Tetragonal Rb2Mg2H4ClF from first principles

This crystal was derived from RbMgH2F (P4/mmm) by replacing 50% of the F by Cl in an ordered pattern.

How was it computed?
Our DFT code relaxed the cell in r2SCAN, with our DFT code's soft PAW datasets, plane waves to 500 eV, Gaussian smearing of 0.02 eV. A copy was also relaxed with the hybrid HSE06 (VASP) and PBEsol (VASP).

Computing times, on virtual CPUs of a shared AMD EPYC server
Method | k-points | One run
r2SCAN (our DFT code) | 7×7×7 | 42 s on 1 CPU
PBEsol (VASP) | 7×7×7 | not given
r2SCAN+D4 (our DFT code) | 7×7×7 | 64 s on 1 CPU
DD-RSH-CAM (our DFT code) | 4×4×4 | 64 s on 1 CPU
HSE06 (VASP) | 3×3×3 | not given
One run is the wall time to compute the 10-atom cell from scratch, at fixed geometry with those k-points, plus any analysis of its bands, orbitals and charges, which differs between methods. One run of DD-RSH-CAM (our DFT code) leaves out the run for its permittivity. Semilocal runs correct the energies, forces and stresses of HSE06 (VASP) for a coarse k-mesh, and a single run's time leaves them out.

The HSE06 k-mesh is coarse, which can put its gap about 0.05 eV off.

What does the calculation predict?
Band gap (eV): r2SCAN gives 2.70, HSE06 gives 3.08, PBEsol gives 1.91
Formation energy (eV/atom): r2SCAN gives −1.106, HSE06 gives −1.003, PBEsol gives −0.994
Volume per atom (Å³): r2SCAN gives 16.10, HSE06 gives 16.16, PBEsol gives 15.79
Mean static permittivity: r2SCAN gives 12.8, PBEsol gives 12.1

In r2SCAN the gap is direct in this ordered cell; the valence edge is mainly H s; the conduction edge is mainly Mg s. Local-orbital LDA in the program CP2K disagrees on the band gap, giving 0.00 eV. The hybrid DD-RSH-CAM in our DFT code disagrees on the band gap, giving 4.58 eV.

What is known of its stability?
At 0 K, r2SCAN finds no imaginary vibration at the zone centre, though vdW-DF2 in the program VASP finds it unstable, with imaginary vibration at the zone centre (down to 324i cm⁻¹).

Where are the atoms?
data_Rb2Mg2H4ClF
_symmetry_space_group_name_H-M 'I4/mmm'
_symmetry_Int_Tables_number 139
_cell_length_a 5.974
_cell_length_b 5.974
_cell_length_c 9.023
_cell_angle_alpha 90
_cell_angle_beta 90
_cell_angle_gamma 90
loop_
_atom_site_label
_atom_site_fract_x
_atom_site_fract_y
_atom_site_fract_z
H1 0.25 0.25 0.25
Cl1 0 0 0
F1 0 0 0.5
Mg1 0 0 0.273
Rb1 0 0.5 0